Relaxed structures: CsCuZnSe2

One point defect at a time was put into CsCuZnSe2: Se-on-Cu antisite; Zn vacancy; Cu interstitial. The perfect cell has 30 atoms. Its lattice was held, and the atoms relaxed.

A neutral Se-on-Cu antisite in CsCuZnSe2 (Cmme), 30-atom cell, spin-polarized, relaxed in r2SCAN:
{"group": "P-1", "cell": {"a": 8.836, "b": 9.956, "c": 9.956, "alpha": 90.81, "beta": 102.91, "gamma": 102.91}, "sites": [["Cs", "2i", 0.0714, 0.6769, 0.1626], ["Cs", "2i", 0.2598, 0.9966, 0.4802], ["Cs", "2i", 0.4192, 0.3363, 0.8429], ["Cu", "1g", 0, 0.5, 0.5], ["Cu", "2i", 0.2625, 0.1351, 0.1329], ["Cu", "2i", 0.2957, 0.6405, 0.6412], ["Se", "1a", 0, 0, 0], ["Se", "2i", 0.102, 0.3096, 0.5179], ["Se", "2i", 0.1155, 0.9943, 0.779], ["Se", "2i", 0.2294, 0.3544, 0.1688], ["Se", "2i", 0.2424, 0.6501, 0.8541], ["Se", "2i", 0.4123, 0.9719, 0.1597], ["Se", "2i", 0.4228, 0.6697, 0.4646], ["Zn", "2i", 0.0092, 0.7405, 0.7356], ["Zn", "2i", 0.3378, 0.4128, 0.4193], ["Zn", "2i", 0.3431, 0.9031, 0.9049]]}

A neutral Se-on-Cu antisite in CsCuZnSe2 (Cmme), 30-atom cell, spin-polarized, relaxed in PBEsol (doubtful):
{"group": "P-1", "cell": {"a": 8.72, "b": 9.798, "c": 9.798, "alpha": 90.23, "beta": 103.24, "gamma": 103.24}, "sites": [["Cs", "2i", 0.0711, 0.6767, 0.1609], ["Cs", "2i", 0.2598, 0.9963, 0.4807], ["Cs", "2i", 0.4207, 0.3346, 0.844], ["Cu", "1g", 0, 0.5, 0.5], ["Cu", "2i", 0.2632, 0.1382, 0.1334], ["Cu", "2i", 0.2885, 0.6342, 0.6369], ["Se", "1a", 0, 0, 0], ["Se", "2i", 0.1037, 0.3081, 0.524], ["Se", "2i", 0.1125, 0.9946, 0.7765], ["Se", "2i", 0.2314, 0.3599, 0.1678], ["Se", "2i", 0.2429, 0.6452, 0.8553], ["Se", "2i", 0.4107, 0.9716, 0.1611], ["Se", "2i", 0.4224, 0.6747, 0.4622], ["Zn", "2i", 0.0078, 0.7369, 0.7338], ["Zn", "2i", 0.3395, 0.4142, 0.4211], ["Zn", "2i", 0.3425, 0.9012, 0.9039]]}

A neutral Zn vacancy in CsCuZnSe2 (Cmme), 30-atom cell, relaxed in r2SCAN:
{"group": "C2", "cell": {"a": 13.981, "b": 14.18, "c": 8.836, "beta": 108.56}, "sites": [["Cs", "4c", 0.0094, 0.0024, 0.7533], ["Cs", "4c", 0.155, 0.5058, 0.5783], ["Cs", "4c", 0.1632, 0.4903, 0.0827], ["Cu", "4c", 0.0769, 0.7516, 0.622], ["Cu", "4c", 0.1465, 0.2692, 0.757], ["Cu", "4c", 0.182, 0.7298, 0.908], ["Se", "4c", 0.0065, 0.3378, 0.244], ["Se", "4c", 0.0114, 0.6588, 0.7727], ["Se", "4c", 0.1656, 0.1574, 0.1099], ["Se", "4c", 0.1785, 0.8537, 0.5476], ["Se", "4c", 0.1912, 0.1519, 0.6], ["Se", "4c", 0.1934, 0.8446, 0.1036], ["Zn", "2a", 0, 0.2502, 0], ["Zn", "4c", 0.1477, 0.7508, 0.3025], ["Zn", "4c", 0.1679, 0.2458, 0.3561]]}

A neutral Zn vacancy in CsCuZnSe2 (Cmme), 30-atom cell, relaxed in PBEsol:
{"group": "C2", "cell": {"a": 13.829, "b": 13.885, "c": 8.72, "beta": 108.94}, "sites": [["Cs", "4c", 0.008, 0.0051, 0.75], ["Cs", "4c", 0.1554, 0.5049, 0.5823], ["Cs", "4c", 0.162, 0.485, 0.087], ["Cu", "4c", 0.078, 0.752, 0.6214], ["Cu", "4c", 0.167, 0.2635, 0.8079], ["Cu", "4c", 0.1823, 0.727, 0.9149], ["Se", "4c", 0.0009, 0.3338, 0.7531], ["Se", "4c", 0.0132, 0.6593, 0.7776], ["Se", "4c", 0.1657, 0.1573, 0.1045], ["Se", "4c", 0.1777, 0.8558, 0.087], ["Se", "4c", 0.181, 0.8553, 0.5471], ["Se", "4c", 0.1925, 0.1508, 0.6097], ["Zn", "2a", 0, 0.2535, 0], ["Zn", "4c", 0.149, 0.7532, 0.2976], ["Zn", "4c", 0.1651, 0.2452, 0.3605]]}

A neutral Cu interstitial in CsCuZnSe2 (Cmme), 30-atom cell, relaxed in r2SCAN:
{"group": "C2", "cell": {"a": 13.981, "b": 14.18, "c": 8.836, "beta": 108.56}, "sites": [["Cs", "4c", 0.0042, 0.6522, 0.7445], ["Cs", "4c", 0.1615, 0.1679, 0.584], ["Cs", "4c", 0.1686, 0.1642, 0.0765], ["Cu", "2b", 0, 0.9091, 0.5], ["Cu", "4c", 0.0768, 0.4131, 0.6434], ["Cu", "4c", 0.1604, 0.9271, 0.7798], ["Cu", "4c", 0.2239, 0.4094, 0.9232], ["Se", "4c", 0.0035, 0.0074, 0.758], ["Se", "4c", 0.0161, 0.3205, 0.2462], ["Se", "4c", 0.1526, 0.8092, 0.1035], ["Se", "4c", 0.1609, 0.8107, 0.5796], ["Se", "4c", 0.1668, 0.5063, 0.0864], ["Se", "4c", 0.1896, 0.5063, 0.5755], ["Zn", "2a", 0, 0.4123, 0], ["Zn", "2a", 0, 0.9109, 0], ["Zn", "4c", 0.1532, 0.9075, 0.337], ["Zn", "4c", 0.1784, 0.4104, 0.3352]]}

A neutral Cu interstitial in CsCuZnSe2 (Cmme), 30-atom cell, relaxed in PBEsol:
{"group": "C2", "cell": {"a": 13.829, "b": 13.885, "c": 8.72, "beta": 108.94}, "sites": [["Cs", "4c", 0.0027, 0.6507, 0.7437], ["Cs", "4c", 0.1622, 0.1677, 0.5839], ["Cs", "4c", 0.1679, 0.166, 0.0753], ["Cu", "2b", 0, 0.9096, 0.5], ["Cu", "4c", 0.0742, 0.4133, 0.6364], ["Cu", "4c", 0.1647, 0.9258, 0.7867], ["Cu", "4c", 0.2201, 0.4116, 0.9102], ["Se", "4c", 0.0062, 0.0096, 0.7566], ["Se", "4c", 0.0168, 0.3191, 0.248], ["Se", "4c", 0.1527, 0.8069, 0.1008], ["Se", "4c", 0.159, 0.8069, 0.5818], ["Se", "4c", 0.1669, 0.5091, 0.0831], ["Se", "4c", 0.1921, 0.5079, 0.5798], ["Zn", "2a", 0, 0.4128, 0], ["Zn", "2a", 0, 0.9122, 0], ["Zn", "4c", 0.1502, 0.9057, 0.3366], ["Zn", "4c", 0.1808, 0.4107, 0.336]]}
